Crystal record: V6AlP (Pm-3)

This crystal was derived from V6AlAs (Pm-3; itself made from V3Si by substitution) by replacing As by P.

PBE: plane-wave DFT (GPAW), gave the structure
SevenNet-l3i5: machine-learned potential, relaxed for itself

Computing times, on virtual CPUs of a shared server
Method | k-points | One run
PBE (GPAW) | 8×8×8 | 2.7 min on 2 CPUs
SevenNet-l3i5 | n/a | under 1 s on 1 CPU
One run is the wall time to compute the 8-atom cell from scratch, at fixed geometry with those k-points, plus any analysis of its bands, orbitals and charges, which differs between methods.

The density of states is a broadened average over interpolated bands, and can be 20% or more from the value at the Fermi level itself. The formation energy's elemental references include orthorhombic P.

The crystal is cubic (Pm-3). Its primitive cell in POSCAR format:
V6AlP
1.0
4.7259 0 0
0 4.7259 0
0 0 4.7259
Al V P
1 6 1
Direct
0 0 0
0.2581 0 0.5
0.7419 0 0.5
0 0.5 0.2581
0 0.5 0.7419
0.5 0.7419 0
0.5 0.2581 0
0.5 0.5 0.5

Method | Formation energy (eV/atom) | Volume per atom (Å³) | Bulk modulus (GPa) | Density of states at E_F (states/eV per atom)
PBE | −0.380 | 13.19 | n/a | 1.37
SevenNet-l3i5 | −0.389 | 12.95 | 178 | n/a

It has no band gap in PBE, and the states at the Fermi level are mainly V d.

At 0 K, SevenNet-l3i5 finds no imaginary vibration in a supercell of 64 atoms.